Relaxed structures: CsPrCdSe3

Biaxial strain was applied to CsPrCdSe3 in the (001) plane. Positive strain is tensile. The atoms and the rest of the lattice relaxed, so that the only stress is the imposed one.

CsPrCdSe3 (Cmcm), -1% biaxial strain in the (001) plane, spin-polarized, relaxed in PBEsol:
{"group": "Cmcm", "cell": {"a": 4.293, "b": 15.617, "c": 11.242}, "sites": [["Cd", "4c", 0, 0.4615, 0.75], ["Cs", "4c", 0, 0.2556, 0.25], ["Pr", "4a", 0, 0, 0], ["Se", "4c", 0, 0.0633, 0.75], ["Se", "8f", 0, 0.377, 0.5515]]}

CsPrCdSe3 (Cmcm), -2% biaxial strain in the (001) plane, spin-polarized, relaxed in PBEsol:
{"group": "Cmcm", "cell": {"a": 4.249, "b": 15.459, "c": 11.278}, "sites": [["Cd", "4c", 0, 0.4592, 0.75], ["Cs", "4c", 0, 0.2564, 0.25], ["Pr", "4a", 0, 0, 0], ["Se", "4c", 0, 0.0628, 0.75], ["Se", "8f", 0, 0.375, 0.5513]]}

CsPrCdSe3 (Cmcm), -3% biaxial strain in the (001) plane, spin-polarized, relaxed in PBEsol:
{"group": "Cmcm", "cell": {"a": 4.206, "b": 15.301, "c": 11.315}, "sites": [["Cd", "4c", 0, 0.4569, 0.75], ["Cs", "4c", 0, 0.2572, 0.25], ["Pr", "4a", 0, 0, 0], ["Se", "4c", 0, 0.0623, 0.75], ["Se", "8f", 0, 0.3728, 0.5511]]}

CsPrCdSe3 (Cmcm), -3% biaxial strain in the (001) plane, other dimensions held, spin-polarized, relaxed in PBEsol:
{"group": "Cmcm", "cell": {"a": 4.206, "b": 15.301, "c": 11.206}, "sites": [["Cd", "4c", 0, 0.4572, 0.75], ["Cs", "4c", 0, 0.2571, 0.25], ["Pr", "4a", 0, 0, 0], ["Se", "4c", 0, 0.0628, 0.75], ["Se", "8f", 0, 0.3726, 0.55]]}
